Monoclinic Ni4Ga4SiGe from first principles

This crystal was modelled from Ni2Ga2Ge (P-3m1) by replacing 50% of the Ge by Si in an ordered pattern.

Structure relaxed by r2SCAN in a DFT program. Relaxed separately: the hybrid HSE06, PBEsol and the machine-learned potential SevenNet-0.

Computing times, on virtual CPUs of a shared AMD EPYC server
Method | k-points | One run
r2SCAN | 9×9×9 | 1.7 min on 2 CPUs
PBEsol | 9×9×9 | 2.2 min on 1 CPU
r2SCAN (second run) | 9×9×9 | 63 s on 2 CPUs
HSE06 | 9×9×9 | 78 s on 16 CPUs
SevenNet-0 | n/a | under 1 s on 1 CPU
One run is the wall time to compute the 10-atom cell from scratch, at fixed geometry with those k-points, plus any analysis of its bands, orbitals and charges, which differs between methods.

The properties listed below are for a state with no moment on Ni. HSE06 tends to make a metal's bands too wide and its moments too large, so a GGA is often nearer to measurement. The density of states is a broadened average over interpolated bands, and can be 20% or more from the value at the Fermi level itself.

Monoclinic, C2/m (No. 12), with a = 11.967 Å, b = 3.959 Å, c = 6.880 Å, β = 125.1°
Ni 4i (0.4294, 0, 0.090), 4i (0.0706, 0, 0.396)
Ga 4i (0.8190, 0, 0.149), 4i (0.3175, 0, 0.654)
Si 2a (0, 0, 0)
Ge 2d (0, 1/2, 1/2)

Property | r2SCAN | HSE06 | PBEsol | SevenNet-0
Formation energy (eV/atom) | −0.353 | −0.408 | −0.414 | −0.386
Volume per atom (Å³) | 13.34 | 13.36 | 13.29 | 13.79
Bulk modulus (GPa) | n/a | n/a | 142 | 134
Density of states within 0.4 eV of E_F (states/eV per atom) | 0.28 | 0.21 | 0.30 | n/a
Shear modulus (GPa) | n/a | n/a | 71 | 31
Debye temperature from elasticity (K) | n/a | n/a | 426 | 286

It has no band gap in r2SCAN. It has none in HSE06 either.

At 0 K, r2SCAN finds no imaginary vibration at the zone centre.